Relaxed structures: PdAuIn2

In PdAuIn2 at 10 GPa, every Pd atom was replaced by Ni, Cu or Ag. Each began in the structure of PdAuIn2, and the atoms and the lattice relaxed at 10 GPa within its symmetry.

PdAuIn2 (P4/mmm), at 10 GPa, relaxed in LDA (Quantum ESPRESSO):
{"group": "P4/mmm", "cell": {"a": 3.199, "c": 6.484}, "sites": [["Au", "1b", 0, 0, 0.5], ["In", "2h", 0.5, 0.5, 0.2387], ["Pd", "1a", 0, 0, 0]]}

PdAuIn2 (P4/mmm), at 10 GPa, relaxed in r2SCAN+SOC (our DFT code):
{"group": "P4/mmm", "cell": {"a": 3.262, "c": 6.501}, "sites": [["Au", "1b", 0, 0, 0.5], ["In", "2h", 0.5, 0.5, 0.2393], ["Pd", "1a", 0, 0, 0]]}

PdAuIn2 (P4/mmm), at 10 GPa, relaxed in r2SCAN-L (VASP):
{"group": "P4/mmm", "cell": {"a": 3.266, "c": 6.636}, "sites": [["Au", "1b", 0, 0, 0.5], ["In", "2h", 0.5, 0.5, 0.2382], ["Pd", "1a", 0, 0, 0]]}

PdAuIn2 (P4/mmm), at 10 GPa, relaxed in HSE12 (our DFT code):
{"group": "P4/mmm", "cell": {"a": 3.248, "c": 6.54}, "sites": [["Au", "1b", 0, 0, 0.5], ["In", "2h", 0.5, 0.5, 0.2378], ["Pd", "1a", 0, 0, 0]]}

NiAuIn2 (P4/mmm), at 10 GPa, relaxed in r2SCAN (our DFT code):
{"group": "P4/mmm", "cell": {"a": 3.056, "c": 6.941}, "sites": [["Au", "1b", 0, 0, 0.5], ["In", "2h", 0.5, 0.5, 0.2219], ["Ni", "1a", 0, 0, 0]]}

NiAuIn2 (P4/mmm), at 10 GPa, relaxed in PBEsol (our DFT code):
{"group": "P4/mmm", "cell": {"a": 3.041, "c": 6.901}, "sites": [["Au", "1b", 0, 0, 0.5], ["In", "2h", 0.5, 0.5, 0.2225], ["Ni", "1a", 0, 0, 0]]}

NiAuIn2 (P4/mmm), at 10 GPa, relaxed in r2SCAN+SOC (our DFT code):
{"group": "P4/mmm", "cell": {"a": 3.052, "c": 6.936}, "sites": [["Au", "1b", 0, 0, 0.5], ["In", "2h", 0.5, 0.5, 0.2224], ["Ni", "1a", 0, 0, 0]]}

NiAuIn2 (P4/mmm), at 10 GPa, relaxed in r2SCAN-L (VASP):
{"group": "P4/mmm", "cell": {"a": 3.069, "c": 7.009}, "sites": [["Au", "1b", 0, 0, 0.5], ["In", "2h", 0.5, 0.5, 0.2211], ["Ni", "1a", 0, 0, 0]]}

NiAuIn2 (P4/mmm), at 10 GPa, relaxed in HSE06 (our DFT code) (doubtful: it relaxed to a cell whose proportions differ from the given one's by over 8%):
{"group": "P4/mmm", "cell": {"a": 3.145, "c": 6.537}, "sites": [["Au", "1b", 0, 0, 0.5], ["In", "2h", 0.5, 0.5, 0.2237], ["Ni", "1a", 0, 0, 0]]}

CuAuIn2 (P4/mmm), at 10 GPa, relaxed in r2SCAN (our DFT code):
{"group": "P4/mmm", "cell": {"a": 3.495, "c": 5.643}, "sites": [["Au", "1b", 0, 0, 0.5], ["Cu", "1a", 0, 0, 0], ["In", "2h", 0.5, 0.5, 0.2425]]}

CuAuIn2 (P4/mmm), at 10 GPa, relaxed in PBEsol (our DFT code):
{"group": "P4/mmm", "cell": {"a": 3.457, "c": 5.654}, "sites": [["Au", "1b", 0, 0, 0.5], ["Cu", "1a", 0, 0, 0], ["In", "2h", 0.5, 0.5, 0.2417]]}

CuAuIn2 (P4/mmm), at 10 GPa, relaxed in r2SCAN+SOC (our DFT code):
{"group": "P4/mmm", "cell": {"a": 3.494, "c": 5.624}, "sites": [["Au", "1b", 0, 0, 0.5], ["Cu", "1a", 0, 0, 0], ["In", "2h", 0.5, 0.5, 0.2428]]}

CuAuIn2 (P4/mmm), at 10 GPa, relaxed in r2SCAN-L (VASP):
{"group": "P4/mmm", "cell": {"a": 3.523, "c": 5.666}, "sites": [["Au", "1b", 0, 0, 0.5], ["Cu", "1a", 0, 0, 0], ["In", "2h", 0.5, 0.5, 0.2425]]}

CuAuIn2 (P4/mmm), at 10 GPa, relaxed in HSE06 (our DFT code):
{"group": "P4/mmm", "cell": {"a": 3.511, "c": 5.641}, "sites": [["Au", "1b", 0, 0, 0.5], ["Cu", "1a", 0, 0, 0], ["In", "2h", 0.5, 0.5, 0.2435]]}

AgAuIn2 (P4/mmm), at 10 GPa, relaxed in r2SCAN (our DFT code):
{"group": "P4/mmm", "cell": {"a": 3.612, "c": 5.723}, "sites": [["Ag", "1a", 0, 0, 0], ["Au", "1b", 0, 0, 0.5], ["In", "2h", 0.5, 0.5, 0.2509]]}

AgAuIn2 (P4/mmm), at 10 GPa, relaxed in PBEsol (our DFT code):
{"group": "P4/mmm", "cell": {"a": 3.544, "c": 5.793}, "sites": [["Ag", "1a", 0, 0, 0], ["Au", "1b", 0, 0, 0.5], ["In", "2h", 0.5, 0.5, 0.2502]]}

AgAuIn2 (P4/mmm), at 10 GPa, relaxed in LDA (Quantum ESPRESSO):
{"group": "P4/mmm", "cell": {"a": 3.514, "c": 5.724}, "sites": [["Ag", "1a", 0, 0, 0], ["Au", "1b", 0, 0, 0.5], ["In", "2h", 0.5, 0.5, 0.25]]}

AgAuIn2 (P4/mmm), at 10 GPa, relaxed in r2SCAN+SOC (our DFT code):
{"group": "P4/mmm", "cell": {"a": 3.606, "c": 5.72}, "sites": [["Ag", "1a", 0, 0, 0], ["Au", "1b", 0, 0, 0.5], ["In", "2h", 0.5, 0.5, 0.2512]]}

AgAuIn2 (P4/mmm), at 10 GPa, relaxed in r2SCAN-L (VASP):
{"group": "P4/mmm", "cell": {"a": 3.634, "c": 5.767}, "sites": [["Ag", "1a", 0, 0, 0], ["Au", "1b", 0, 0, 0.5], ["In", "2h", 0.5, 0.5, 0.2508]]}

AgAuIn2 (P4/mmm), at 10 GPa, relaxed in HSE12 (our DFT code):
{"group": "P4/mmm", "cell": {"a": 3.6, "c": 5.756}, "sites": [["Ag", "1a", 0, 0, 0], ["Au", "1b", 0, 0, 0.5], ["In", "2h", 0.5, 0.5, 0.2514]]}

AgAuIn2 (P4/mmm), at 10 GPa, relaxed in HSE06 (our DFT code):
{"group": "P4/mmm", "cell": {"a": 3.602, "c": 5.767}, "sites": [["Ag", "1a", 0, 0, 0], ["Au", "1b", 0, 0, 0.5], ["In", "2h", 0.5, 0.5, 0.2515]]}
